Relaxed structures: HgZn3SeTe3

In HgZn3SeTe3, a fraction x of the Te atoms was replaced by S. Every composition used one cell of 8 atoms with 3 of these sites, and the atoms and the lattice relaxed.

HgZn3SeTe2S (Pm), relaxed in PBEsol (our DFT code):
{"group": "Pm", "cell": {"a": 5.852, "b": 4.147, "c": 8.397, "beta": 90.37}, "sites": [["Hg", "1a", 0.5284, 0, 0.4796], ["S", "1a", 0.7618, 0, 0.2246], ["Se", "1b", 0.257, 0.5, 0.0148], ["Te", "1a", 0.7571, 0, 0.77], ["Te", "1b", 0.2137, 0.5, 0.4906], ["Zn", "1a", 0.4899, 0, 0.0204], ["Zn", "1b", 0.0245, 0.5, 0.772], ["Zn", "1b", 0.9676, 0.5, 0.2281]]}

HgZn3SeTe2S (Pm), relaxed in r2SCAN (our DFT code):
{"group": "Pm", "cell": {"a": 5.893, "b": 4.178, "c": 8.47, "beta": 90.42}, "sites": [["Hg", "1a", 0.5288, 0, 0.4805], ["S", "1a", 0.7617, 0, 0.2241], ["Se", "1b", 0.2567, 0.5, 0.0143], ["Te", "1a", 0.7572, 0, 0.7707], ["Te", "1b", 0.2133, 0.5, 0.4903], ["Zn", "1a", 0.4898, 0, 0.0207], ["Zn", "1b", 0.0242, 0.5, 0.7716], ["Zn", "1b", 0.9683, 0.5, 0.2277]]}

HgZn3SeTe2S (Pm), relaxed in LDA (CP2K):
{"group": "Pm", "cell": {"a": 5.805, "b": 4.116, "c": 8.342, "beta": 90.43}, "sites": [["Hg", "1a", 0.53, 0, 0.4781], ["S", "1a", 0.7628, 0, 0.2236], ["Se", "1b", 0.2569, 0.5, 0.0154], ["Te", "1a", 0.7564, 0, 0.7706], ["Te", "1b", 0.213, 0.5, 0.4908], ["Zn", "1a", 0.4889, 0, 0.0209], ["Zn", "1b", 0.0244, 0.5, 0.7724], ["Zn", "1b", 0.9677, 0.5, 0.2282]]}

HgZn3SeTeS2 (Pmm2), relaxed in PBEsol (our DFT code):
{"group": "Pmm2", "cell": {"a": 4.014, "b": 8.17, "c": 5.689}, "sites": [["Hg", "1b", 0, 0.5, 0.4551], ["S", "2g", 0, 0.2252, 0.2396], ["Se", "1c", 0.5, 0, 0.7414], ["Te", "1d", 0.5, 0.5, 0.7892], ["Zn", "1a", 0, 0, 0.4941], ["Zn", "2h", 0.5, 0.2264, 0.0205]]}

HgZn3SeTeS2 (Pmm2), relaxed in r2SCAN (our DFT code):
{"group": "Pmm2", "cell": {"a": 4.042, "b": 8.24, "c": 5.726}, "sites": [["Hg", "1b", 0, 0.5, 0.4555], ["S", "2g", 0, 0.2243, 0.2394], ["Se", "1c", 0.5, 0, 0.7415], ["Te", "1d", 0.5, 0.5, 0.7899], ["Zn", "1a", 0, 0, 0.4942], ["Zn", "2h", 0.5, 0.226, 0.0201]]}

HgZn3SeS3 (Pmm2), relaxed in PBEsol (our DFT code):
{"group": "Pmm2", "cell": {"a": 3.91, "b": 7.843, "c": 5.576}, "sites": [["Hg", "1b", 0, 0.5, 0.5019], ["S", "1d", 0.5, 0.5, 0.7899], ["S", "2g", 0, 0.2385, 0.2361], ["Se", "1c", 0.5, 0, 0.741], ["Zn", "1a", 0, 0, 0.482], ["Zn", "2h", 0.5, 0.2485, 0.0064]]}

HgZn3SeS3 (Pmm2), relaxed in r2SCAN (our DFT code):
{"group": "Pmm2", "cell": {"a": 3.933, "b": 7.894, "c": 5.618}, "sites": [["Hg", "1b", 0, 0.5, 0.5014], ["S", "1d", 0.5, 0.5, 0.7916], ["S", "2g", 0, 0.2377, 0.2358], ["Se", "1c", 0.5, 0, 0.7407], ["Zn", "1a", 0, 0, 0.4824], ["Zn", "2h", 0.5, 0.2481, 0.0062]]}
